Crystal record: In3Al3P2As4 (P3m1)

The starting structure is that of InAs (F-43m), with 1/2 of the In replaced by Al and 1/3 of the As replaced by P in one ordered arrangement.

Our DFT code relaxed the cell in r2SCAN, with our DFT code's soft PAW datasets, plane waves to 500 eV, Gaussian smearing of 0.1 eV. A copy was also relaxed with the hybrid HSE06 (our DFT code) and PBEsol (our DFT code).

Computing times, on virtual CPUs of a shared AMD EPYC server
Method | k-points | One run
r2SCAN (our DFT code) | 8×8×2 | 80 s on 1 CPU
r2SCAN (VASP) | 8×8×2 | not given
PBEsol (our DFT code) | 8×8×2 | 51 s on 1 CPU
SCAN (GPAW) | 8×8×2 | not given
rMS-RPBEl (VASP) | 8×8×2 | not given
B1WC (VASP) | 4×4×1 | not given
HSE06 (our DFT code) | 8×8×2 | 2.5 min on 6 CPUs
One run is the wall time to compute the 12-atom cell from scratch, at fixed geometry with those k-points, plus any analysis of its bands, orbitals and charges, which differs between methods. Semilocal runs correct the energies, forces and stresses of B1WC (VASP) for a coarse k-mesh, and a single run's time leaves them out.

The formation energy's elemental references include orthorhombic P.

data_In3Al3P2As4
_symmetry_space_group_name_H-M 'P3m1'
_symmetry_Int_Tables_number 156
_cell_length_a 4.111
_cell_length_b 4.111
_cell_length_c 20.259
_cell_angle_alpha 90
_cell_angle_beta 90
_cell_angle_gamma 120
loop_
_atom_site_label
_atom_site_fract_x
_atom_site_fract_y
_atom_site_fract_z
Al1 0.6667 0.3333 0.9619
Al2 0.6667 0.3333 0.4517
Al3 0.3333 0.6667 0.3002
P1 0 0 0.4857
P2 0.6667 0.3333 0.3344
As1 0 0 0.9996
As2 0.6667 0.3333 0.8412
As3 0.3333 0.6667 0.6621
As4 0.3333 0.6667 0.1796
In1 0.3333 0.6667 0.7914
In2 0 0 0.6123
In3 0 0 0.1299

Property | Method and value
Band gap (eV) | r2SCAN gives 1.06, HSE06 gives 1.33, PBEsol gives 0.53
Formation energy (eV/atom) | r2SCAN gives −0.490, HSE06 gives −0.468, PBEsol gives −0.308
Volume per atom (Å³) | r2SCAN gives 24.71, HSE06 gives 24.70, PBEsol gives 24.51
Bulk modulus (GPa) | HSE06 gives 70, PBEsol gives 67

In r2SCAN the gap is direct; the valence edge is mainly As p.

At 0 K, r2SCAN finds no imaginary vibration at the zone centre.